Relaxed structures: Mg2Si

In Mg2Si, one Si atom in 16 was replaced by Ga, Sn or Sb. All runs used one cell of 48 atoms, in which the atoms and the lattice relaxed.

Mg2Si (Pnma), relaxed in HISS:
{"group": "Pnma", "cell": {"a": 6.986, "b": 4.191, "c": 7.995}, "sites": [["Mg", "4c", 0.0316, 0.75, 0.8355], ["Mg", "4c", 0.1407, 0.75, 0.4388], ["Si", "4c", 0.2462, 0.25, 0.6246]]}

Ga substituting for Si in Mg2Si (Pnma), 1 in 16, relaxed in r2SCAN:
48
Lattice="-7.0034 0 8.0176 7.0031 0 8.0173 7.0032 8.3736 -0.0002" pbc="T T T"
Mg 4.482 5.223 0.498
Mg 6.781 7.32 1.329
Mg 3.273 3.14 2.682
Si -1.722 1.047 3.001
Si 5.272 5.233 3.013
Mg 0.996 1.047 3.52
Mg -0.979 3.14 4.499
Mg 6.031 3.134 4.513
Mg 6.025 7.327 4.499
Si 1.72 3.148 5.018
Si 1.746 7.317 5.011
Si 8.723 7.319 5.018
Mg -3.272 1.047 5.341
Mg 3.744 1.047 5.348
Mg 3.738 5.237 5.345
Mg 0.233 1.047 6.685
Mg 0.223 5.22 6.683
Mg 7.226 5.247 6.683
Si -1.779 3.143 7.001
Si 5.235 3.156 7.03
Si 5.225 7.324 7.001
Si 12.238 7.311 7.03
Mg 2.524 3.141 7.529
Mg 2.513 7.324 7.527
Mg 9.527 7.326 7.529
Mg -2.533 1.047 8.488
Mg 4.496 1.047 8.5
Mg 4.482 5.244 8.515
Si -5.252 1.047 9.008
Si 1.788 1.047 9.019
Si 1.768 5.23 9.019
Si 8.771 5.237 9.019
Mg 6.781 3.147 9.346
Mg -0.251 3.11 9.352
Mg 6.752 7.357 9.351
Mg 3.271 3.141 10.689
Mg 3.273 7.327 10.7
Mg 10.274 7.326 10.689
Ga -1.735 1.047 10.996
Si 5.272 5.234 11.03
Mg 0.998 1.047 11.543
Mg 0.978 5.23 11.536
Mg 7.981 5.237 11.536
Mg 6.031 7.333 12.53
Si 1.745 3.15 13.029
Mg 3.738 5.23 13.363
Mg 0.207 1.047 14.68
Mg 2.513 3.143 15.544

Ga substituting for Si in Mg2Si (Pnma), 1 in 16, relaxed in PBEsol:
48
Lattice="-6.9788 0 8.024 6.9802 0 8.0251 6.9795 8.3333 0.0006" pbc="T T T"
Mg 4.47 5.2 0.49
Si 1.754 1.042 1.015
Mg 6.755 7.286 1.335
Mg 3.248 3.134 2.677
Si -1.716 1.042 2.984
Si 5.254 5.202 2.998
Mg 0.993 1.042 3.533
Mg -0.978 3.127 4.493
Mg 6.009 3.118 4.512
Mg 6.002 7.29 4.494
Si 1.715 3.133 5.04
Si 1.739 7.283 5.035
Si 8.694 7.284 5.041
Mg -3.257 1.042 5.346
Mg 3.728 1.042 5.358
Mg 3.728 5.209 5.353
Mg 0.234 1.042 6.687
Mg 0.228 5.198 6.687
Mg 7.207 5.218 6.688
Si -1.772 3.13 6.989
Si 5.22 3.139 7.02
Si 5.208 7.286 6.989
Si 12.199 7.278 7.021
Mg 2.515 3.126 7.544
Mg 2.505 7.288 7.543
Mg 9.495 7.291 7.544
Mg -2.517 1.042 8.482
Mg 4.481 1.042 8.501
Mg 4.47 5.217 8.514
Si 1.774 1.042 9.045
Si 1.764 5.205 9.047
Si 8.744 5.212 9.047
Mg -0.242 3.108 9.353
Mg 6.755 3.131 9.359
Mg 6.737 7.308 9.353
Mg 3.257 3.128 10.698
Mg 3.248 7.283 10.702
Mg 10.237 7.289 10.698
Ga -1.733 1.042 10.986
Si 5.255 5.215 11.023
Mg 1 1.042 11.563
Mg 0.977 5.203 11.556
Mg 7.956 5.214 11.557
Mg 6.01 7.299 12.537
Si 1.74 3.133 13.06
Mg 3.728 5.208 13.377
Mg 0.218 1.042 14.703
Mg 2.506 3.128 15.567

Ga substituting for Si in Mg2Si (Pnma), 1 in 16, relaxed in HISS:
48
Lattice="-6.9847 0 8.0204 6.9872 0 8.0226 6.9859 8.3831 0.0011" pbc="T T T"
Mg 4.479 5.228 0.498
Mg 6.765 7.327 1.319
Mg 3.268 3.154 2.698
Si -1.712 1.048 3
Si 5.264 5.243 3.013
Mg 1.002 1.048 3.523
Mg -0.984 3.143 4.5
Mg 6.011 3.142 4.516
Mg 6.002 7.336 4.501
Si 1.709 3.154 5.024
Si 1.74 7.323 5.015
Si 8.695 7.325 5.025
Mg -3.265 1.048 5.329
Mg 3.733 1.048 5.341
Mg 3.728 5.246 5.336
Mg 0.231 1.048 6.702
Mg 0.221 5.222 6.698
Mg 7.207 5.257 6.699
Si -1.779 3.144 7
Si 5.219 3.161 7.033
Si 5.207 7.335 7.001
Si 12.205 7.318 7.034
Mg 2.513 3.146 7.535
Mg 2.498 7.332 7.532
Mg 9.499 7.333 7.536
Mg -2.524 1.048 8.486
Mg 4.497 1.048 8.504
Mg 4.481 5.251 8.519
Si -5.238 1.048 9.013
Si 1.794 1.048 9.026
Si 1.77 5.236 9.026
Si 8.756 5.243 9.027
Mg -0.25 3.11 9.345
Mg 6.767 3.152 9.34
Mg 6.736 7.369 9.346
Mg 3.27 3.145 10.709
Mg 3.27 7.325 10.72
Mg 10.256 7.334 10.71
Ga -1.724 1.048 10.996
Si 5.265 5.236 11.035
Mg 0.983 5.235 11.542
Mg 7.969 5.243 11.543
Mg 1.011 1.048 11.552
Mg 6.012 7.337 12.538
Si 1.741 3.156 13.037
Mg 3.73 5.233 13.358
Mg 0.205 1.048 14.703
Mg 2.499 3.147 15.554

Ga substituting for Si in Mg2Si (Pnma), 1 in 16, relaxed in HSE06:
48
Lattice="-7.0025 0 8.0359 7.0027 0 8.0361 7.0026 8.3743 0.0001" pbc="T T T"
Mg 4.487 5.223 0.495
Mg 6.779 7.32 1.322
Mg 3.263 3.152 2.697
Si -1.718 1.047 2.998
Si 5.275 5.232 3.01
Mg 0.999 1.047 3.533
Mg -0.983 3.141 4.506
Mg 6.03 3.138 4.525
Mg 6.019 7.327 4.506
Si 1.713 3.151 5.04
Si 1.744 7.316 5.032
Si 8.715 7.317 5.04
Mg -3.269 1.047 5.342
Mg 3.74 5.238 5.348
Mg 3.741 1.047 5.354
Mg 0.233 1.047 6.711
Mg 0.225 5.218 6.708
Mg 7.228 5.25 6.708
Si -1.784 3.143 7.006
Si 5.232 3.157 7.039
Si 5.219 7.325 7.006
Si 12.235 7.311 7.04
Mg 2.522 3.142 7.55
Mg 2.508 7.324 7.548
Mg 9.525 7.326 7.55
Mg -2.532 1.047 8.496
Mg 4.502 1.047 8.516
Mg 4.487 5.245 8.531
Si -5.248 1.047 9.04
Si 1.793 1.047 9.049
Si 1.773 5.23 9.049
Si 8.775 5.238 9.049
Mg -0.249 3.113 9.358
Mg 6.779 3.148 9.358
Mg 6.753 7.355 9.358
Mg 3.27 3.143 10.724
Mg 3.263 7.316 10.733
Mg 10.272 7.325 10.724
Ga -1.733 1.047 11.009
Si 5.275 5.236 11.046
Mg 1.009 1.047 11.576
Mg 0.98 5.229 11.566
Mg 7.983 5.239 11.566
Mg 6.03 7.33 12.561
Si 1.744 3.152 13.068
Mg 3.74 5.23 13.384
Mg 0.21 1.047 14.732
Mg 2.508 3.144 15.584

Sn substituting for Si in Mg2Si (Pnma), 1 in 16, relaxed in r2SCAN:
48
Lattice="-7.0259 0 8.0205 7.0348 0 8.0282 7.0304 8.426 0.0039" pbc="T T T"
Mg 4.504 5.259 0.495
Mg 6.798 7.378 1.339
Mg 3.226 3.259 2.673
Si -1.722 1.053 3.01
Si 5.301 5.27 3.016
Mg 1.008 1.053 3.522
Mg -0.978 3.159 4.495
Mg 6.053 7.373 4.499
Mg 6.091 3.229 4.565
Si 1.723 3.174 5.025
Si 1.765 7.356 5.005
Si 8.753 7.358 5.028
Mg -3.28 1.053 5.319
Mg 3.752 5.281 5.349
Mg 3.687 1.053 5.448
Mg 0.23 1.053 6.691
Mg 0.237 5.237 6.698
Mg 7.267 5.295 6.702
Si -1.782 3.174 7.005
Si 5.249 7.358 7.008
Si 5.257 3.171 7.053
Si 12.287 7.361 7.057
Mg 2.547 3.169 7.543
Mg 2.52 7.365 7.526
Mg 9.577 7.364 7.547
Mg -2.58 1.053 8.398
Mg 4.506 1.053 8.528
Mg 4.508 5.274 8.519
Si -5.278 1.053 8.996
Si 1.791 1.053 9.009
Si 1.789 5.268 9.028
Si 8.819 5.264 9.032
Mg -0.207 3.182 9.323
Mg 6.824 7.351 9.327
Mg 6.802 3.155 9.364
Mg 3.321 3.177 10.706
Mg 3.231 7.273 10.698
Mg 10.352 7.355 10.71
Sn -1.77 1.053 11.019
Si 5.306 5.262 11.04
Mg 0.982 5.263 11.547
Mg 1.077 1.053 11.564
Mg 8.013 5.269 11.551
Mg 6.095 7.303 12.589
Si 1.769 3.176 13.029
Mg 3.757 5.251 13.373
Mg 0.206 1.053 14.718
Mg 2.525 3.167 15.55

Sn substituting for Si in Mg2Si (Pnma), 1 in 16, relaxed in PBEsol:
48
Lattice="-6.9918 0 8.0317 6.9997 0 8.0386 6.9957 8.3899 0.0035" pbc="T T T"
Mg 4.485 5.236 0.486
Si 1.746 1.049 1.001
Mg 6.764 7.345 1.344
Mg 3.202 3.246 2.672
Si -1.709 1.049 2.995
Si 5.275 5.245 3.001
Mg 1.011 1.049 3.54
Mg -0.977 3.147 4.49
Mg 6.019 7.341 4.493
Mg 6.055 3.214 4.563
Si 1.756 7.327 5.032
Si 1.716 3.161 5.052
Si 8.711 7.326 5.055
Mg -3.26 1.049 5.326
Mg 3.734 5.252 5.358
Mg 3.674 1.049 5.459
Mg 0.23 1.049 6.697
Mg 0.238 5.221 6.704
Mg 7.234 5.266 6.708
Si -1.774 3.164 6.992
Si 5.23 3.156 7.045
Si 5.222 7.324 6.996
Si 12.226 7.331 7.049
Mg 2.503 7.333 7.547
Mg 2.528 3.155 7.563
Mg 9.524 7.333 7.567
Mg -2.56 1.049 8.392
Mg 4.488 1.049 8.531
Mg 4.489 5.251 8.522
Si 1.779 1.049 9.042
Si 1.779 5.245 9.06
Si 8.774 5.242 9.063
Mg -0.205 3.174 9.334
Mg 6.791 7.313 9.337
Mg 6.768 3.142 9.379
Mg 3.298 3.161 10.716
Mg 3.206 7.241 10.707
Mg 10.293 7.326 10.719
Sn -1.77 1.049 11.014
Si 5.279 5.243 11.036
Mg 1.072 1.049 11.589
Mg 0.982 5.239 11.573
Mg 7.978 5.249 11.576
Mg 6.059 7.274 12.598
Si 1.76 3.161 13.067
Mg 3.738 5.235 13.393
Mg 0.214 1.049 14.735
Mg 2.507 3.155 15.582

Sn substituting for Si in Mg2Si (Pnma), 1 in 16, relaxed in HISS:
48
Lattice="-7.0134 0 8.0248 7.0221 0 8.0323 7.0178 8.4201 0.0038" pbc="T T T"
Mg 4.502 5.253 0.495
Mg 6.788 7.373 1.324
Mg 3.229 3.264 2.693
Si -1.715 1.053 3.009
Si 5.299 5.269 3.015
Mg 1.012 1.053 3.524
Mg -0.981 3.156 4.497
Mg 6.036 7.369 4.501
Mg 6.073 3.228 4.566
Si 1.712 3.175 5.031
Si 1.757 7.351 5.01
Si 8.73 7.35 5.034
Mg -3.276 1.053 5.308
Mg 3.743 5.281 5.339
Mg 3.677 1.053 5.433
Mg 0.223 1.053 6.712
Mg 0.233 5.232 6.715
Mg 7.251 5.293 6.718
Si -1.786 3.17 7.006
Si 5.232 7.355 7.009
Si 5.241 3.171 7.053
Si 12.259 7.354 7.057
Mg 2.539 3.168 7.546
Mg 2.508 7.36 7.531
Mg 9.557 7.357 7.55
Mg -2.577 1.053 8.403
Mg 4.505 1.053 8.531
Mg 4.506 5.272 8.524
Si -5.27 1.053 9.002
Si 1.797 1.053 9.013
Si 1.792 5.264 9.036
Si 8.81 5.261 9.04
Mg -0.204 3.176 9.315
Mg 6.814 7.349 9.319
Mg 6.793 3.152 9.353
Mg 3.321 3.176 10.727
Mg 3.233 7.261 10.722
Mg 10.339 7.349 10.731
Sn -1.759 1.053 11.02
Si 5.303 5.256 11.043
Mg 1.082 1.053 11.567
Mg 0.985 5.258 11.552
Mg 8.002 5.267 11.556
Mg 6.078 7.297 12.595
Si 1.762 3.174 13.039
Mg 3.747 5.244 13.367
Mg 0.198 1.053 14.741
Mg 2.513 3.165 15.559

Sn substituting for Si in Mg2Si (Pnma), 1 in 16, relaxed in HSE06:
48
Lattice="-7.024 0 8.0349 7.0319 0 8.0417 7.0279 8.4225 0.0034" pbc="T T T"
Mg 4.506 5.255 0.493
Mg 6.794 7.375 1.331
Mg 3.226 3.263 2.69
Si -1.717 1.053 3.005
Si 5.305 5.269 3.012
Mg 1.013 1.053 3.533
Mg -0.981 3.157 4.498
Mg 6.047 7.371 4.502
Mg 6.084 3.228 4.569
Si 1.716 3.175 5.044
Si 1.761 7.354 5.023
Si 8.744 7.353 5.047
Mg -3.277 1.053 5.317
Mg 3.752 5.279 5.349
Mg 3.686 1.053 5.444
Mg 0.228 1.053 6.715
Mg 0.237 5.236 6.719
Mg 7.265 5.292 6.723
Si -1.788 3.174 7.006
Si 5.24 7.354 7.01
Si 5.249 3.171 7.056
Si 12.277 7.357 7.059
Mg 2.514 7.362 7.544
Mg 2.543 3.168 7.559
Mg 9.571 7.36 7.563
Mg -2.579 1.053 8.404
Mg 4.509 1.053 8.538
Mg 4.509 5.273 8.531
Si -5.275 1.053 9.022
Si 1.796 1.053 9.033
Si 1.793 5.265 9.054
Si 8.821 5.263 9.057
Mg -0.207 3.181 9.329
Mg 6.821 7.347 9.332
Mg 6.798 3.154 9.369
Mg 3.319 3.176 10.735
Mg 3.23 7.265 10.729
Mg 10.347 7.352 10.738
Sn -1.766 1.053 11.026
Si 5.309 5.259 11.05
Mg 1.08 1.053 11.586
Mg 0.984 5.259 11.57
Mg 8.012 5.269 11.574
Mg 6.088 7.3 12.608
Si 1.765 3.174 13.062
Mg 3.756 5.249 13.387
Mg 0.205 1.053 14.754
Mg 2.518 3.166 15.582

Sb substituting for Si in Mg2Si (Pnma), 1 in 16, relaxed in r2SCAN:
48
Lattice="-7.0473 0 8.0148 7.0426 0 8.0109 7.045 8.4292 -0.002" pbc="T T T"
Mg 4.513 5.268 0.479
Mg 6.815 7.388 1.33
Mg 3.185 3.286 2.646
Si -1.733 1.054 3.019
Si 5.308 5.256 3.003
Mg 0.99 1.054 3.521
Mg -0.978 3.168 4.491
Mg 6.067 7.369 4.489
Mg 6.108 3.251 4.568
Si 1.731 3.172 5.007
Si 8.776 7.365 5.005
Mg -3.285 1.054 5.312
Mg 3.741 5.271 5.331
Mg 3.648 1.054 5.47
Mg 0.208 1.054 6.68
Mg 0.238 5.251 6.688
Mg 7.283 5.286 6.686
Si 5.254 3.15 7.038
Si -1.786 3.176 7.008
Si 5.259 7.36 7.006
Si 12.299 7.387 7.036
Mg 2.546 3.171 7.529
Mg 2.534 7.373 7.508
Mg 9.591 7.365 7.527
Mg -2.58 1.054 8.384
Mg 4.484 1.054 8.53
Mg 4.51 5.268 8.492
Si -5.256 1.054 9.009
Si 1.755 1.054 8.991
Si 1.791 5.277 9.006
Si 8.836 5.259 9.004
Mg 6.813 3.148 9.342
Mg -0.165 3.237 9.277
Mg 6.88 7.299 9.275
Mg 3.323 3.189 10.694
Mg 3.183 7.25 10.659
Mg 10.368 7.347 10.692
Sb -1.787 1.054 11.041
Si 5.305 5.281 11.015
Mg 1.086 1.054 11.547
Mg 0.968 5.264 11.527
Mg 8.013 5.273 11.525
Mg 6.106 7.285 12.581
Si 1.749 3.17 13.005
Si 8.794 7.366 13.003
Mg 3.738 5.266 13.344
Mg 0.206 1.054 14.728
Mg 2.532 3.164 15.521

Sb substituting for Si in Mg2Si (Pnma), 1 in 16, relaxed in PBEsol:
48
Lattice="-7.008 0 8.0333 7.0035 0 8.0294 7.0057 8.3908 -0.002" pbc="T T T"
Mg 4.491 5.245 0.473
Mg 6.776 7.354 1.335
Mg 3.171 3.267 2.653
Si -1.719 1.049 3.009
Si 5.28 5.231 2.99
Mg 0.996 1.049 3.538
Mg -0.977 3.155 4.492
Mg 6.029 7.334 4.49
Mg 6.067 3.234 4.571
Si 1.723 3.158 5.037
Si 1.745 7.332 5.023
Si 8.728 7.33 5.035
Mg -3.263 1.049 5.326
Mg 3.723 5.245 5.346
Mg 3.642 1.049 5.486
Mg 0.212 1.049 6.691
Mg 0.238 5.232 6.702
Mg 7.244 5.256 6.7
Si 5.223 3.134 7.037
Si -1.776 3.165 7.003
Si 5.23 7.323 7.001
Si 12.229 7.355 7.036
Mg 2.514 7.339 7.535
Mg 2.522 3.156 7.556
Mg 9.528 7.332 7.554
Mg -2.557 1.049 8.391
Mg 4.465 1.049 8.546
Mg 4.488 5.244 8.504
Si -5.225 1.049 9.048
Si 1.744 1.049 9.032
Si 8.785 5.235 9.042
Si 1.78 5.254 9.044
Mg -0.175 3.22 9.305
Mg 6.831 7.269 9.303
Mg 6.774 3.134 9.366
Mg 3.298 3.171 10.714
Mg 3.169 7.222 10.684
Mg 10.304 7.318 10.712
Sb -1.784 1.049 11.047
Si 5.277 5.257 11.021
Mg 1.08 1.049 11.582
Mg 0.97 5.238 11.561
Mg 7.976 5.25 11.559
Mg 6.065 7.254 12.602
Si 1.742 3.156 13.054
Mg 3.721 5.244 13.378
Mg 0.211 1.049 14.752
Mg 2.511 3.15 15.566

Sb substituting for Si in Mg2Si (Pnma), 1 in 16, relaxed in HISS:
48
Lattice="-7.0423 0 8.015 7.035 0 8.0088 7.0386 8.4189 -0.0031" pbc="T T T"
Mg 4.511 5.262 0.478
Mg 6.81 7.382 1.316
Mg 3.185 3.287 2.658
Si -1.726 1.052 3.015
Si 5.308 5.25 2.999
Mg 0.993 1.052 3.522
Mg -0.979 3.163 4.491
Mg 6.06 7.36 4.488
Mg 6.096 3.246 4.566
Si 1.724 3.17 5.009
Si 8.763 7.354 5.006
Mg -3.282 1.052 5.301
Mg 3.735 5.266 5.319
Mg 3.645 1.052 5.454
Mg 0.203 1.052 6.692
Mg 0.236 5.247 6.698
Mg 7.275 5.277 6.694
Si 5.242 3.146 7.032
Si -1.792 3.173 7.003
Si 5.247 7.351 7
Si 12.281 7.378 7.029
Mg 2.541 3.167 7.528
Mg 2.528 7.364 7.508
Mg 9.58 7.356 7.525
Mg -2.577 1.052 8.385
Mg 4.481 1.052 8.529
Mg 4.507 5.262 8.49
Si -5.247 1.052 9.012
Si 1.756 1.052 8.991
Si 1.794 5.27 9.009
Si 8.832 5.253 9.006
Mg 6.806 3.142 9.328
Mg -0.163 3.233 9.263
Mg 6.876 7.291 9.26
Mg 3.321 3.187 10.706
Mg 3.181 7.236 10.669
Mg 10.359 7.336 10.703
Sb -1.782 1.052 11.036
Si 5.304 5.274 11.011
Mg 1.085 1.052 11.544
Mg 0.966 5.255 11.526
Mg 8.004 5.268 11.522
Mg 6.093 7.277 12.578
Si 1.739 3.166 13.007
Si 8.778 7.358 13.004
Mg 3.732 5.257 13.331
Mg 0.2 1.052 14.736
Mg 2.524 3.16 15.52

Sb substituting for Si in Mg2Si (Pnma), 1 in 16, relaxed in HSE06:
48
Lattice="-7.0484 0 8.0276 7.0417 0 8.0218 7.045 8.4241 -0.0029" pbc="T T T"
Mg 4.514 5.265 0.476
Mg 6.815 7.386 1.32
Mg 3.188 3.286 2.661
Si -1.727 1.053 3.015
Si 5.312 5.253 2.998
Mg 0.996 1.053 3.53
Mg -0.979 3.166 4.494
Mg 6.066 7.364 4.492
Mg 6.103 3.248 4.571
Si 1.727 3.172 5.023
Si 8.772 7.359 5.02
Mg -3.284 1.053 5.31
Mg 3.741 5.268 5.33
Mg 3.652 1.053 5.466
Mg 0.206 1.053 6.7
Mg 0.238 5.251 6.707
Mg 7.283 5.279 6.704
Si 5.247 3.147 7.039
Si -1.792 3.176 7.008
Si 5.253 7.354 7.005
Si 12.292 7.383 7.036
Mg 2.542 3.169 7.544
Mg 2.53 7.368 7.523
Mg 9.587 7.361 7.541
Mg -2.578 1.053 8.391
Mg 4.485 1.053 8.541
Mg 4.511 5.265 8.501
Si -5.252 1.053 9.032
Si 1.756 1.053 9.013
Si 1.794 5.274 9.028
Si 8.839 5.256 9.025
Mg 6.812 3.144 9.344
Mg -0.168 3.235 9.282
Mg 6.877 7.295 9.279
Mg 3.321 3.188 10.72
Mg 3.185 7.244 10.686
Mg 10.366 7.342 10.717
Sb -1.786 1.053 11.047
Si 5.309 5.277 11.022
Mg 0.968 5.259 11.547
Mg 8.013 5.271 11.544
Mg 1.085 1.053 11.567
Mg 6.1 7.282 12.596
Si 1.743 3.168 13.033
Si 8.788 7.362 13.03
Mg 3.738 5.262 13.354
Mg 0.203 1.053 14.756
Mg 2.527 3.162 15.548
